Crystal record: Ag3AlS4 (I-42m)

Ag3AlS4 was derived from Cu3AlS4 (I-42m) by replacing Cu by Ag.

Method
The geometry is from r2SCAN (VASP, 500 eV cutoff) under symmetry constraints. Single-point runs followed with the hybrid HSE06 (VASP). Values from PBEsol (VASP) and the machine-learned potential MACE-MPA-0 follow a separate relaxation.

Computing times, on virtual CPUs of a shared Intel Xeon server
Method | k-points | One run
r2SCAN (VASP) | 10×10×10 | not given
r2SCAN (GPAW) | 10×10×10 | 6.7 min on 8 CPUs
PBEsol (VASP) | 10×10×10 | not given
OFR2 (VASP) | 10×10×10 | not given
HSE03 (VASP) | 5×5×5 | not given
HSE06 (VASP) | 8×8×8 | not given
MACE-MPA-0 | n/a | under 1 s on 1 CPU
One run is the wall time to compute the 8-atom cell from scratch, at fixed geometry with those k-points, plus any analysis of its bands, orbitals and charges, which differs between methods. HSE06 (VASP) takes its exact exchange from every second k-point along each axis.

The formation energy's elemental references include the S8 molecule. HSE06 tends to make a metal's bands too wide and its moments too large, so a GGA is often nearer to measurement. The density of states is a broadened average over interpolated bands, and can be 20% or more from the value at the Fermi level itself. A review of the runs doubts the density of states from HSE06 (VASP), as the average over energy may be far from the value at the Fermi level itself, and can even change the other way.

Structure
{"space_group": "I-42m (No. 121)", "abc_angstrom": [5.594, 5.594, 11.227], "angles": [90, 90, 90], "sites": [["Al", "2b", 0, 0, 0.5], ["S", "8i", 0.2679, 0.2679, 0.1159], ["Ag", "2a", 0, 0, 0], ["Ag", "4d", 0, 0.5, 0.25]]}

Stability
At 0 K, MACE-MPA-0 finds no imaginary vibration in a supercell of 64 atoms.

Properties
Formation energy (eV/atom): r2SCAN gives −0.401, PBEsol gives −0.309, MACE-MPA-0 gives −0.305
Volume per atom (Å³): r2SCAN gives 21.96, PBEsol gives 21.30, MACE-MPA-0 gives 22.53
Bulk modulus (GPa): MACE-MPA-0 gives 63
Density of states at E_F (states/eV per atom): r2SCAN gives 0.74, HSE06 gives 0.61, PBEsol gives 0.71

It has no band gap in r2SCAN, and the states at the Fermi level are mainly S p and Ag d. It has none in HSE06 either.